Trigonal In2B3AsBi4 from first principles

This crystal was built from In2Al3AsSb4 (R3m; itself made from AlSb by substitution) by replacing Sb by Bi, then replacing Al by B.

r2SCAN: meta-GGA DFT, gave the structure
PBEsol: plane-wave DFT, relaxed for itself
MACE-MPA-0: machine-learned potential, relaxed for itself

Computing times, on virtual CPUs of a shared AMD EPYC server
Method | k-points | One run
r2SCAN | 8×8×8 | 3.6 min on 1 CPU
PBEsol | 8×8×8 | 2 min on 1 CPU
HSE06 | 8×8×8 | 78 s on 16 CPUs
HSE12s | 8×8×8 | 66 s on 16 CPUs
MACE-MPA-0 | n/a | under 1 s on 1 CPU
One run is the wall time to compute the 10-atom cell from scratch, at fixed geometry with those k-points, plus any analysis of its bands, orbitals and charges, which differs between methods.

An atom moved by 1.4 Å as the cell relaxed, so its bonds may not be those that it was built with. The cell's proportions changed by 54% as it relaxed. The density of states is a broadened average over interpolated bands, and can be 20% or more from the value at the Fermi level itself.

Formation energy (eV/atom): r2SCAN gives 0.484, PBEsol gives 0.498, MACE-MPA-0 gives 0.473
Volume per atom (Å³): r2SCAN gives 24.76, PBEsol gives 23.77, MACE-MPA-0 gives 24.68
Density of states at E_F (states/eV per atom): r2SCAN gives 0.35, PBEsol gives 0.38
Highest phonon at Γ (cm⁻¹): r2SCAN gives 595, PBEsol gives 591, MACE-MPA-0 gives 491

It has no band gap in r2SCAN, and the states at the Fermi level are mainly Bi p and B p. It has none in HSE06 or HSE12s either.

At 0 K, r2SCAN finds a vibration that is very soft or unstable. In r2SCAN it is unstable against its elements.

The crystal is trigonal, R3m (No. 160, hexagonal axes), with a = 3.541 Å, c = 68.395 Å. Its sites are B 3a (0, 0, 0.0065), 3a (0, 0, 0.3889), 3a (0, 0, 0.2028); As 3a (0, 0, 0.5452); In 3a (0, 0, 0.7876), 3a (0, 0, 0.5859); Bi 3a (0, 0, 0.3550), 3a (0, 0, 0.7385), 3a (0, 0, 0.1669), 3a (0, 0, 0.9726).